Relaxed structures: KInHf2O6

In KInHf2O6 at 5 GPa, every Hf atom was replaced by Ti, Zr or Sn. Each began in the structure of KInHf2O6, and the atoms and the lattice relaxed at 5 GPa within its symmetry.

KInHf2O6 (P4/mmm), at 5 GPa, relaxed in PBEsol (VASP):
{"group": "P4/mmm", "cell": {"a": 4.019, "c": 8.034}, "sites": [["Hf", "2g", 0, 0, 0.2472], ["In", "1c", 0.5, 0.5, 0], ["K", "1d", 0.5, 0.5, 0.5], ["O", "1a", 0, 0, 0], ["O", "1b", 0, 0, 0.5], ["O", "4i", 0, 0.5, 0.2103]]}

KInTi2O6 (P4/mmm), at 5 GPa, relaxed in r2SCAN (VASP):
{"group": "P4/mmm", "cell": {"a": 3.865, "c": 7.537}, "sites": [["In", "1c", 0.5, 0.5, 0], ["K", "1d", 0.5, 0.5, 0.5], ["O", "1a", 0, 0, 0], ["O", "1b", 0, 0, 0.5], ["O", "4i", 0, 0.5, 0.2159], ["Ti", "2g", 0, 0, 0.2472]]}

KInTi2O6 (P4/mmm), at 5 GPa, relaxed in PBEsol (VASP):
{"group": "P4/mmm", "cell": {"a": 3.855, "c": 7.517}, "sites": [["In", "1c", 0.5, 0.5, 0], ["K", "1d", 0.5, 0.5, 0.5], ["O", "1a", 0, 0, 0], ["O", "1b", 0, 0, 0.5], ["O", "4i", 0, 0.5, 0.2167], ["Ti", "2g", 0, 0, 0.2471]]}

KInZr2O6 (P4/mmm), at 5 GPa, relaxed in r2SCAN (VASP):
{"group": "P4/mmm", "cell": {"a": 4.062, "c": 8.117}, "sites": [["In", "1c", 0.5, 0.5, 0], ["K", "1d", 0.5, 0.5, 0.5], ["O", "1a", 0, 0, 0], ["O", "1b", 0, 0, 0.5], ["O", "4i", 0, 0.5, 0.2054], ["Zr", "2g", 0, 0, 0.2458]]}

KInZr2O6 (P4/mmm), at 5 GPa, relaxed in PBEsol (VASP):
{"group": "P4/mmm", "cell": {"a": 4.049, "c": 8.104}, "sites": [["In", "1c", 0.5, 0.5, 0], ["K", "1d", 0.5, 0.5, 0.5], ["O", "1a", 0, 0, 0], ["O", "1b", 0, 0, 0.5], ["O", "4i", 0, 0.5, 0.2063], ["Zr", "2g", 0, 0, 0.2463]]}

KInSn2O6 (P4/mmm), at 5 GPa, relaxed in r2SCAN (VASP):
{"group": "P4/mmm", "cell": {"a": 3.994, "c": 7.921}, "sites": [["In", "1c", 0.5, 0.5, 0], ["K", "1d", 0.5, 0.5, 0.5], ["O", "1a", 0, 0, 0], ["O", "1b", 0, 0, 0.5], ["O", "4i", 0, 0.5, 0.2092], ["Sn", "2g", 0, 0, 0.2487]]}

KInSn2O6 (P4/mmm), at 5 GPa, relaxed in PBEsol (VASP):
{"group": "P4/mmm", "cell": {"a": 3.995, "c": 7.932}, "sites": [["In", "1c", 0.5, 0.5, 0], ["K", "1d", 0.5, 0.5, 0.5], ["O", "1a", 0, 0, 0], ["O", "1b", 0, 0, 0.5], ["O", "4i", 0, 0.5, 0.2071], ["Sn", "2g", 0, 0, 0.2486]]}
